Relaxed structures: Cu8Ge

Hydrostatic pressure was applied to Cu8Ge. The atoms and the lattice relaxed at each pressure.

Cu8Ge (I4/mmm), relaxed in r2SCAN (VASP):
{"group": "I4/mmm", "cell": {"a": 7.615, "c": 3.684}, "sites": [["Cu", "8h", 0.1682, 0.1682, 0.5], ["Cu", "8i", 0, 0.3356, 0], ["Ge", "2a", 0, 0, 0]]}

Cu8Ge (I4/mmm), relaxed in PBEsol (GPAW):
{"group": "I4/mmm", "cell": {"a": 7.617, "c": 3.672}, "sites": [["Cu", "8h", 0.1682, 0.1682, 0.5], ["Cu", "8i", 0, 0.3354, 0], ["Ge", "2a", 0, 0, 0]]}

Cu8Ge (I4/mmm), at 5 GPa, relaxed in r2SCAN (VASP):
{"group": "I4/mmm", "cell": {"a": 7.538, "c": 3.647}, "sites": [["Cu", "8h", 0.1681, 0.1681, 0.5], ["Cu", "8i", 0, 0.3354, 0], ["Ge", "2a", 0, 0, 0]]}

Cu8Ge (I4/mmm), at 5 GPa, relaxed in PBEsol (GPAW):
{"group": "I4/mmm", "cell": {"a": 7.542, "c": 3.635}, "sites": [["Cu", "8h", 0.1681, 0.1681, 0.5], ["Cu", "8i", 0, 0.3352, 0], ["Ge", "2a", 0, 0, 0]]}

Cu8Ge (I4/mmm), at 10 GPa, relaxed in r2SCAN (VASP):
{"group": "I4/mmm", "cell": {"a": 7.472, "c": 3.615}, "sites": [["Cu", "8h", 0.168, 0.168, 0.5], ["Cu", "8i", 0, 0.3352, 0], ["Ge", "2a", 0, 0, 0]]}

Cu8Ge (I4/mmm), at 10 GPa, relaxed in PBEsol (GPAW):
{"group": "I4/mmm", "cell": {"a": 7.478, "c": 3.604}, "sites": [["Cu", "8h", 0.1681, 0.1681, 0.5], ["Cu", "8i", 0, 0.3351, 0], ["Ge", "2a", 0, 0, 0]]}

Cu8Ge (I4/mmm), at 20 GPa, relaxed in r2SCAN (VASP):
{"group": "I4/mmm", "cell": {"a": 7.364, "c": 3.56}, "sites": [["Cu", "8h", 0.1679, 0.1679, 0.5], ["Cu", "8i", 0, 0.335, 0], ["Ge", "2a", 0, 0, 0]]}

Cu8Ge (I4/mmm), at 20 GPa, relaxed in PBEsol (GPAW):
{"group": "I4/mmm", "cell": {"a": 7.37, "c": 3.551}, "sites": [["Cu", "8h", 0.168, 0.168, 0.5], ["Cu", "8i", 0, 0.335, 0], ["Ge", "2a", 0, 0, 0]]}
